Crystal record: La4SnPTe2 (P2/m)

This crystal was built from La4GeAsTe2 (P2/m) by replacing Ge by Sn, then replacing As by P.

We optimised the atoms and lattice with plane-wave r2SCAN, keeping the symmetry. For comparison we relaxed it with the hybrid HSE06, PBEsol and the machine-learned potential MACE-MPA-0.

Computing times, on virtual CPUs of a shared AMD EPYC server
Method | k-points | One run
r2SCAN | 5×8×5 | 2.3 min on 1 CPU
PBEsol | 5×8×5 | 90 s on 1 CPU
r2SCAN+SOC | 5×8×5 | 3.1 min on 8 CPUs
HSE06 | 4×7×4 | 2.8 min on 4 CPUs
MACE-MPA-0 | n/a | under 1 s on 1 CPU
One run is the wall time to compute the 8-atom cell from scratch, at fixed geometry with those k-points, plus any analysis of its bands, orbitals and charges, which differs between methods.

The formation energy's elemental references include orthorhombic P. HSE06 tends to make a metal's bands too wide and its moments too large, so a GGA is often nearer to measurement. The density of states is a broadened average over interpolated bands, and can be 20% or more from the value at the Fermi level itself.

The crystal is monoclinic (P2/m). Its primitive cell in extended XYZ format, in Å:
8
Lattice="-2.5702 7.4034 0 0 0 4.521 7.9478 -0.0095 0" pbc="T T T"
Sn 0 0 0
P -1.285 3.702 2.26
Te 3.974 -0.005 2.26
Te 2.689 3.697 0
La 5.48 1.972 0
La -0.103 5.421 0
La 1.196 1.875 2.26
La 4.182 5.519 2.26

Property | r2SCAN | HSE06 | PBEsol | MACE-MPA-0
Formation energy (eV/atom) | −1.653 | −1.638 | −1.409 | −1.436
Volume per atom (Å³) | 33.24 | 32.77 | 31.61 | 33.04
Bulk modulus (GPa) | 57 | 58 | 61 | 53
Density of states at E_F (states/eV per atom) | 0.35 | 0.30 | 0.39 | n/a
Shear modulus (GPa) | 33 | 34 | 32 | 31
Debye temperature from elasticity (K) | 242 | 245 | 238 | 233
Highest phonon at Γ (cm⁻¹) | n/a | 218 | 216 | 197

It has no band gap in r2SCAN. It has none in HSE06 either.

At 0 K, PBEsol finds no imaginary vibration at the zone centre.